HfZrW2C2N2 (Pm)

This crystal was derived from HfWCN (P3m1; itself made from NbN by substitution) by making a 1 + 1 superlattice of Hf and Zr (11-20) planes.

Method
PBEsol: plane-wave DFT (VASP), gave the structure
PET-MAD-S 1.6: machine-learned potential, relaxed for itself

Computing times, on virtual CPUs of a shared server
Method | k-points | One run
PBEsol (VASP) | 13×7×7 | not given
r2SCAN (Quantum ESPRESSO) | 13×7×7 | 8.4 min on 16 CPUs
PET-MAD-S 1.6 | n/a | under 1 s on 1 CPU
One run is the wall time to compute the 8-atom cell from scratch, at fixed geometry with those k-points, plus any analysis of its bands, orbitals and charges, which differs between methods.

The density of states is a broadened average over interpolated bands, and can be 20% or more from the value at the Fermi level itself. The formation energy's elemental references include diamond-cubic C. The k-mesh alone can make changes of about 3% in the density of states, so its trend here is hardly resolved.

Properties
Formation energy (eV/atom): PBEsol gives −0.721, PET-MAD-S 1.6 gives −0.728
Volume per atom (Å³): PBEsol gives 11.09, PET-MAD-S 1.6 gives 11.35
Bulk modulus (GPa): PET-MAD-S 1.6 gives 276
Density of states within 0.4 eV of E_F (states/eV per atom): PBEsol gives 0.38

It has no band gap in PBEsol.

Stability
At 0 K, PET-MAD-S 1.6 finds no imaginary vibration in a supercell of 32 atoms.

Structure
data_HfZrW2C2N2
_symmetry_space_group_name_H-M 'Pm'
_symmetry_Int_Tables_number 6
_cell_length_a 5.158
_cell_length_b 2.978
_cell_length_c 5.777
_cell_angle_alpha 90
_cell_angle_beta 90.01
_cell_angle_gamma 90
loop_
_atom_site_label
_atom_site_fract_x
_atom_site_fract_y
_atom_site_fract_z
C1 0.3314 0 0.5203
C2 0.8351 0.5 0.5217
N1 0.3307 0 0.9825
N2 0.8359 0.5 0.9807
Zr1 0.6667 0 0.2499
Hf1 0.1667 0.5 0.2503
W1 0.6668 0 0.7473
W2 0.1666 0.5 0.7474